Crystal record: LuSc3O6 (R3)

This crystal was derived from YSc3O6 (R3; itself made from Sc2O3 by substitution) by replacing Y by Lu.

Method
We optimised the atoms and lattice with plane-wave PBE in Quantum ESPRESSO, keeping the symmetry. We then ran r2SCAN (VASP) and revPBE (VASP) on the result. For comparison we relaxed it with the machine-learned potential MACE-MPA-0.

Computing times, on virtual CPUs of a shared server
Method | k-points | One run
PBE (Quantum ESPRESSO) | 5×5×5 | 2.5 min on 6 CPUs
revPBE (VASP) | 5×5×5 | not given
r2SCAN (VASP) | 5×5×5 | not given
MACE-MPA-0 | n/a | under 1 s on 1 CPU
One run is the wall time to compute the 10-atom cell from scratch, at fixed geometry with those k-points, plus any analysis of its bands, orbitals and charges, which differs between methods.

PBE (Quantum ESPRESSO): With a pseudopotential that has Lu's f shell in the core, Lu's bonds to O and F come out up to 2% shorter than in all-electron runs with the same functional, and volumes up to 6% smaller.

Structure
The crystal is trigonal (R3). Its primitive cell in extended XYZ format, in Å:
10
Lattice="4.1562 -2.865 -2.7084 4.1562 -2.865 2.7084 0.4284 -5.7126 0" pbc="T T T"
O 3.677 -7.759 -0.861
O 3.533 -4.876 -1.872
O 2.426 -5.721 1.068
O 6.4 -5.678 -1.118
O 5.216 -6.583 1.979
O 5.003 -3.753 0.804
Sc 1.265 -1.655 0
Sc 3.117 -4.081 0
Sc 7.472 -9.781 0
Lu 5.596 -7.326 0

Lu has 6 O at 2.15 to 2.29 Å; Sc has 6 O at 2.06 to 2.22 Å.

Properties
Property | Method and value
Band gap (eV) | PBE gives 4.39, r2SCAN gives 4.94, revPBE gives 4.41
Formation energy (eV/atom) | PBE gives −3.542, MACE-MPA-0 gives −3.708
Volume per atom (Å³) | PBE gives 12.20, MACE-MPA-0 gives 12.34
Bulk modulus (GPa) | MACE-MPA-0 gives 164
Harmonic-mean electron mass (m_e) | revPBE gives 1.971

In PBE the gap is indirect; the valence edge is mainly O p; the conduction edge is mainly Sc d.

Stability
At 0 K, MACE-MPA-0 finds no imaginary vibration in a supercell of 80 atoms.